Relaxed structures: CdSnO3

The amount of N in CdSnO3 was varied, by putting it in place of one O atom (4-fold site) in cells of 20 and 10 atoms. In each cell the atoms and the lattice relaxed.

N substituting for O (4-fold site) in CdSnO3 (R32), 8.33% N, spin-polarized, relaxed in PBEsol (VASP):
{"group": "C2", "cell": {"a": 9.662, "b": 5.577, "c": 10.184, "beta": 108.17}, "sites": [["Cd", "4c", 0.1931, 0.5003, 0.0803], ["Cd", "4c", 0.1935, 0.9982, 0.5842], ["N", "2b", 0, 0.7737, 0.5], ["O", "2a", 0, 0.2718, 0], ["O", "4c", 0.085, 0.1706, 0.7524], ["O", "4c", 0.0871, 0.6662, 0.2498], ["O", "4c", 0.135, 0.8634, 0.998], ["O", "4c", 0.1369, 0.3611, 0.4987], ["O", "4c", 0.2484, 0.1665, 0.2475], ["Sn", "4c", 0.0517, 0.0003, 0.1552], ["Sn", "4c", 0.0527, 0.5008, 0.657]]}

N substituting for O (4-fold site) in CdSnO3 (R32), 16.7% N, spin-polarized, relaxed in PBEsol (VASP):
10
Lattice="2.7831 -4.8298 -0.0291 2.7911 4.8344 0 -0.0275 -3.2071 4.8566" pbc="T T T"
O 1.535 0.013 0.026
N 2.026 3.51 0
Cd 2.799 -1.608 0.792
Sn 2.767 -4.825 1.49
O 3.656 -3.211 2.427
O 0.938 -1.642 2.401
O 3.71 0.021 2.414
Sn 2.775 1.616 3.338
Cd 2.755 -1.583 4.036
O 2 -6.701 4.801
